Cubic Zr3Zn from first principles

The starting structure is a calculated one from the Alexandria database (agm002194062).

r2SCAN: meta-GGA DFT (our DFT code), gave the structure
HSE06: hybrid DFT (our DFT code), at the r2SCAN geometry
PBEsol: plane-wave DFT (our DFT code), relaxed for itself

Computing times, on virtual CPUs of a shared AMD EPYC server
Method | k-points | One run
r2SCAN (our DFT code) | 7×7×7 | 24 s on 1 CPU
PBEsol (our DFT code) | 7×7×7 | 11 s on 1 CPU
TPSS (VASP) | 7×7×7 | not given
r2SCAN-L (VASP) | 7×7×7 | not given
HSE06 (our DFT code) | 6×6×6 | 35 s on 6 CPUs
One run is the wall time to compute the 8-atom cell from scratch, at fixed geometry with those k-points, plus any analysis of its bands, orbitals and charges, which differs between methods.

The resistivity is only the part that phonons cause in a perfect, ordered crystal, by the Boltzmann equation with harmonic phonons and no thermal expansion. In tests, half of 74 compounds measured 1.1 to 2 times r2SCAN's value, or 1.2 to 2.1 times PBEsol's, in part from their defects. A quarter measured more, carbides often several times as much, and a few about a third less than was computed. HSE06 tends to make a metal's bands too wide and its moments too large, so a GGA is often nearer to measurement. The density of states is a broadened average over interpolated bands, and can be 20% or more from the value at the Fermi level itself.

The crystal is cubic (Pm-3n). Its primitive cell in extended XYZ format, in Å:
8
Lattice="5.486 0 0 0 5.486 0 0 0 5.486" pbc="T T T"
Zn 0 0 0
Zn 2.743 2.743 2.743
Zr 1.371 0 2.743
Zr 4.114 0 2.743
Zr 2.743 4.114 0
Zr 2.743 1.371 0
Zr 0 2.743 4.114
Zr 0 2.743 1.371

At 0 K, r2SCAN finds no imaginary vibration in a supercell of 64 atoms.

Property | r2SCAN | HSE06 | PBEsol
Formation energy (eV/atom) | −0.134 | n/a | −0.148
Volume per atom (Å³) | 20.64 | n/a | 19.88
Resistivity from phonons at 300 K (mean over directions), in μΩ cm | 44.9 | n/a | 38.9
Bulk modulus (GPa) | n/a | n/a | 106
Density of states at E_F (states/eV per atom) | 0.86 | 0.77 | 0.87
Shear modulus (GPa) | n/a | n/a | 57

It has no band gap in r2SCAN, and the states at the Fermi level are mainly Zr d. It has none in HSE06 either.